Crystal record: YbMn2Pb2 (I4/mmm)

This crystal was derived from YbMn2Ge2 (I4/mmm) by replacing Ge by Pb.

How was it computed?
Structure relaxed by PBEsol in the program VASP. Also run on that structure: the hybrid HSE06 (VASP). Relaxed separately: the machine-learned potential MACE-MPA-0.

Computing times, on virtual CPUs of a shared Intel Xeon server
Method | k-points | One run
PBEsol (VASP) | 9×9×9 | 4.2 min on 1 CPU
r2SCAN (VASP) | 9×9×9 | 3 min on 8 CPUs
MS-B86bl (VASP) | 9×9×9 | 3.2 min on 6 CPUs
HSE06 (VASP) | 8×8×8 | 79 min on 16 CPUs
MACE-MPA-0 | n/a | under 1 s on 1 CPU
One run is the wall time to compute the 5-atom cell from scratch, at fixed geometry with those k-points, plus any analysis of its bands, orbitals and charges, which differs between methods. HSE06 (VASP) takes its exact exchange from every second k-point along each axis.

A machine-learned potential finds that this structure, once disturbed, distorts and gains at least 16 meV per atom. The formation energy's elemental references include antiferromagnetic fcc Mn. PBEsol: The 4f electrons are frozen in the core as in Yb2+, so there are no 4f levels or moments. HSE06: The 4f electrons are frozen in the core as in Yb2+, so there are no 4f levels or moments. PBEsol (VASP): With the Yb_2 pseudopotential, volumes can be far from those in all-electron runs with the same functional: YbO's is 5% smaller and YbF2's over 10% smaller, while YbS's is 4% larger. HSE06 tends to make a metal's bands too wide and its moments too large, so a GGA is often nearer to measurement. Bulk YbMn2Pb2 was computed with parallel spins. At its relaxed geometry under PBEsol, the lower of two antiparallel starts ends about 75 meV per magnetic atom lower, so the moment, gap and stability given are not the ground state's.

Where are the atoms?
data_YbMn2Pb2
_symmetry_space_group_name_H-M 'I4/mmm'
_symmetry_Int_Tables_number 139
_cell_length_a 4.091
_cell_length_b 4.091
_cell_length_c 12.836
_cell_angle_alpha 90
_cell_angle_beta 90
_cell_angle_gamma 90
loop_
_atom_site_label
_atom_site_fract_x
_atom_site_fract_y
_atom_site_fract_z
Mn1 0 0.5 0.25
Pb1 0 0 0.3817
Yb1 0 0 0

What does the calculation predict?
Method | Formation energy (eV/atom) | Spin moment per atom (μB) | Volume per atom (Å³) | Bulk modulus (GPa)
PBEsol | 0.175 | 1.03 | 21.49 | n/a
HSE06 | n/a | 1.59 | n/a | n/a
MACE-MPA-0 | 0.129 | n/a | 24.31 | 50

It has no band gap in PBEsol, and the states at the Fermi level are mainly Mn d. It has none in HSE06 either.

What is known of its stability?
At 0 K, PBEsol finds no imaginary vibration at the zone centre. In PBEsol it is unstable against its elements.